NbGe2 (Fddd)

NbGe2 was built from TiSi2 (Fddd) by replacing Ti by Nb, then replacing Si by Ge.

We optimised the atoms and lattice with plane-wave PBE in GPAW, keeping the symmetry. For comparison we relaxed it with the machine-learned potential MACE-MPA-0.

Computing times, on virtual CPUs of a shared server
Method | k-points | One run
PBE (GPAW) | 10×10×10 | 3.8 min on 2 CPUs
r2SCAN (VASP) | 10×10×10 | not given
MACE-MPA-0 | n/a | under 1 s on 1 CPU
One run is the wall time to compute the 6-atom cell from scratch, at fixed geometry with those k-points, plus any analysis of its bands, orbitals and charges, which differs between methods.

The density of states is a broadened average over interpolated bands, and can be 20% or more from the value at the Fermi level itself.

The crystal is orthorhombic (Fddd). Its primitive cell in fractional coordinates:
a, b, c = 6.277, 5.119, 5.082 Å; α, β, γ = 75.95°, 52.29°, 51.76°
Ge 0.8404 0.1596 0.8404
Ge 0.1596 0.8404 0.1596
Ge 0.0904 0.4096 0.0904
Ge 0.4096 0.0904 0.4096
Nb 0.5 0.5 0.5
Nb 0.75 0.75 0.75

Formation energy (eV/atom): PBE gives −0.321, MACE-MPA-0 gives −0.384
Volume per atom (Å³): PBE gives 16.50, MACE-MPA-0 gives 16.40
Bulk modulus (GPa): MACE-MPA-0 gives 181
Density of states at E_F (states/eV per atom): PBE gives 0.43

It has no band gap in PBE, and the states at the Fermi level are mainly Nb d.

A sample of this composition has been made, with a cell that fits P6222 (Sato et al., 2023).

At 0 K, MACE-MPA-0 finds no imaginary vibration in a supercell of 48 atoms.